Relaxed structures: W3Mo5

Shear strain was applied to W3Mo5 between [001] and [010]. The strain is the decrease of the right angle between them, in hundredths of a radian. Indices refer to the conventional cell of the ordered crystal (C2/m). On the cubic axes of the simpler crystal in which Mo and W aren't told apart, [001] is of the type <111> and [010] is of the type <110>. Only the atoms relaxed in the strained cells.

W3Mo5 (C2/m), +2.25% shear strain between [001] and [010], relaxed in PBEsol (VASP):
{"group": "P-1", "cell": {"a": 2.716, "b": 6.838, "c": 6.864, "alpha": 80.82, "beta": 81.64, "gamma": 83.29}, "sites": [["Mo", "1g", 0, 0.5, 0.5], ["Mo", "2i", 0.249, 0.8747, 0.3753], ["Mo", "2i", 0.2491, 0.3752, 0.8748], ["W", "1a", 0, 0, 0], ["W", "2i", 0.4983, 0.2502, 0.2502]]}

W3Mo5 (C2/m), +4.5% shear strain between [001] and [010], relaxed in PBEsol (VASP):
{"group": "P-1", "cell": {"a": 2.717, "b": 6.825, "c": 6.878, "alpha": 80.83, "beta": 80.81, "gamma": 84.12}, "sites": [["Mo", "1g", 0, 0.5, 0.5], ["Mo", "2i", 0.249, 0.8746, 0.3753], ["Mo", "2i", 0.2492, 0.3752, 0.8749], ["W", "1a", 0, 0, 0], ["W", "2i", 0.4984, 0.2502, 0.2502]]}

W3Mo5 (C2/m), +6.75% shear strain between [001] and [010], relaxed in PBEsol (VASP):
{"group": "P-1", "cell": {"a": 2.718, "b": 6.813, "c": 6.892, "alpha": 80.85, "beta": 79.98, "gamma": 84.95}, "sites": [["Mo", "1g", 0, 0.5, 0.5], ["Mo", "2i", 0.2489, 0.8745, 0.3753], ["Mo", "2i", 0.2493, 0.3752, 0.8749], ["W", "1a", 0, 0, 0], ["W", "2i", 0.4985, 0.2501, 0.2502]]}
